MgCd2ZnSe4 (Pm)

The starting structure is that of CdSe (P6_3mc), with 1/4 of the Cd replaced by Zn and 1/4 of the Cd replaced by Mg in one ordered arrangement.

We optimised the atoms and lattice with plane-wave PBE in VASP, keeping the symmetry. We then ran the hybrid HSE06@PBE (GPAW) on the result. For comparison we relaxed it with the machine-learned potential MACE-MPA-0.

Computing times, on virtual CPUs of a shared server
Method | k-points | One run
PBE (VASP) | 5×9×5 | not given
HSE06@PBE (GPAW) | 3×5×3 | 3.2 min on 4 CPUs
MACE-MPA-0 | n/a | under 1 s on 1 CPU
One run is the wall time to compute the 8-atom cell from scratch, at fixed geometry with those k-points, plus any analysis of its bands, orbitals and charges, which differs between methods.

Band gap (eV): PBE gives 1.00, HSE06@PBE gives 1.81
Formation energy (eV/atom): PBE gives −0.785, MACE-MPA-0 gives −0.799
Volume per atom (Å³): PBE gives 27.50, MACE-MPA-0 gives 27.81
Bulk modulus (GPa): MACE-MPA-0 gives 44
Harmonic-mean electron mass (m_e): PBE gives 0.103
Harmonic-mean hole mass (m_e): PBE gives 0.29

In PBE the gap is direct; the valence edge is mainly Se p; the conduction edge is mainly Se s and Cd s.

At 0 K, MACE-MPA-0 finds no imaginary vibration in a supercell of 16 atoms.

The crystal is monoclinic (Pm). Its primitive cell in extended XYZ format, in Å:
8
Lattice="6.9805 0 -0.002 0 4.2602 0 -0.0021 0 7.3975" pbc="T T T"
Mg 0.014 0 1.239
Zn 0.015 2.13 4.924
Se 0.77 0 6.1
Se 4.5 2.13 4.939
Se 0.791 2.13 2.535
Se 4.406 0 1.219
Cd 3.452 0 6.136
Cd 3.469 2.13 2.493

Mg has 4 Se at 2.59 to 2.65 Å; Zn has 4 Se at 2.50 to 2.55 Å; Cd has 4 Se at 2.65 to 2.68 Å.